Relaxed structures: NbWMoMn

In NbWMoMn, a fraction x of the Mn atoms was replaced by Fe. Every composition used one cell of 12 atoms with 3 of these sites, and the atoms and the lattice relaxed.

NbWMoMn (Imm2), relaxed in r2SCAN:
{"group": "Imm2", "cell": {"a": 4.387, "b": 4.393, "c": 6.209}, "sites": [["Mn", "2b", 0, 0.5, 0.75], ["Mo", "2b", 0, 0.5, 0.25], ["Nb", "2a", 0, 0, 0], ["W", "2a", 0, 0, 0.5]]}

NbWMoMn (Imm2), relaxed in PBEsol:
{"group": "Imm2", "cell": {"a": 4.36, "b": 4.363, "c": 6.169}, "sites": [["Mn", "2b", 0, 0.5, 0.25], ["Mo", "2b", 0, 0.5, 0.75], ["Nb", "2a", 0, 0, 0.9999], ["W", "2a", 0, 0, 0.5001]]}

NbWMoMn (Imm2), relaxed in HSE06:
{"group": "Imm2", "cell": {"a": 4.378, "b": 4.382, "c": 6.195}, "sites": [["Mn", "2b", 0, 0.5, 0.75], ["Mo", "2b", 0, 0.5, 0.25], ["Nb", "2a", 0, 0, 0], ["W", "2a", 0, 0, 0.5]]}

Nb3W3Mo3Mn2Fe (Imm2), spin-polarized, relaxed in PBEsol:
{"group": "Imm2", "cell": {"a": 4.362, "b": 13.082, "c": 6.17}, "sites": [["Fe", "2b", 0, 0.5, 0.7494], ["Mn", "4d", 0, 0.1669, 0.75], ["Mo", "2b", 0, 0.5, 0.2501], ["Mo", "4d", 0, 0.1657, 0.25], ["Nb", "2a", 0, 0, 0.9997], ["Nb", "4d", 0, 0.3332, 0.0001], ["W", "2a", 0, 0, 0.5035], ["W", "4d", 0, 0.3323, 0.4985]]}

Nb3W3Mo3Mn2Fe (Imm2), spin-polarized, relaxed in HSE06 (doubtful):
{"group": "Imm2", "cell": {"a": 4.454, "b": 13.411, "c": 6.316}, "sites": [["Fe", "2b", 0, 0.5, 0.2499], ["Mn", "4d", 0, 0.1672, 0.2498], ["Mo", "2b", 0, 0.5, 0.7503], ["Mo", "4d", 0, 0.1673, 0.7499], ["Nb", "2a", 0, 0, 0.9954], ["Nb", "4d", 0, 0.3354, 0.0021], ["W", "2a", 0, 0, 0.5058], ["W", "4d", 0, 0.3357, 0.4975]]}

Nb3W3Mo3MnFe2 (Imm2), spin-polarized, relaxed in PBEsol:
{"group": "Imm2", "cell": {"a": 4.366, "b": 13.089, "c": 6.171}, "sites": [["Fe", "4d", 0, 0.1659, 0.2505], ["Mn", "2b", 0, 0.5, 0.2498], ["Mo", "2b", 0, 0.5, 0.7502], ["Mo", "4d", 0, 0.1675, 0.7498], ["Nb", "2a", 0, 0, 0.9999], ["Nb", "4d", 0, 0.3334, 0.9999], ["W", "2a", 0, 0, 0.5036], ["W", "4d", 0, 0.3347, 0.4981]]}

Nb3W3Mo3MnFe2 (Imm2), spin-polarized, relaxed in HSE06 (doubtful):
{"group": "Imm2", "cell": {"a": 4.448, "b": 13.359, "c": 6.295}, "sites": [["Fe", "4d", 0, 0.1664, 0.7499], ["Mn", "2b", 0, 0.5, 0.7503], ["Mo", "2b", 0, 0.5, 0.2501], ["Mo", "4d", 0, 0.1659, 0.2501], ["Nb", "2a", 0, 0, 0.9962], ["Nb", "4d", 0, 0.3313, 0.0027], ["W", "2a", 0, 0, 0.5048], ["W", "4d", 0, 0.3309, 0.4966]]}

NbWMoFe (Imm2), spin-polarized, relaxed in r2SCAN:
{"group": "Imm2", "cell": {"a": 4.423, "b": 4.424, "c": 6.257}, "sites": [["Fe", "2b", 0, 0.5, 0.75], ["Mo", "2b", 0, 0.5, 0.25], ["Nb", "2a", 0, 0, 0.0001], ["W", "2a", 0, 0, 0.4999]]}

NbWMoFe (Imm2), spin-polarized, relaxed in PBEsol:
{"group": "Imm2", "cell": {"a": 4.365, "b": 4.368, "c": 6.173}, "sites": [["Fe", "2b", 0, 0.5, 0.75], ["Mo", "2b", 0, 0.5, 0.25], ["Nb", "2a", 0, 0, 0.0002], ["W", "2a", 0, 0, 0.4999]]}

NbWMoFe (Imm2), spin-polarized, relaxed in HSE06:
{"group": "Imm2", "cell": {"a": 4.437, "b": 4.443, "c": 6.275}, "sites": [["Fe", "2b", 0, 0.5, 0.75], ["Mo", "2b", 0, 0.5, 0.25], ["Nb", "2a", 0, 0, 0], ["W", "2a", 0, 0, 0.5]]}
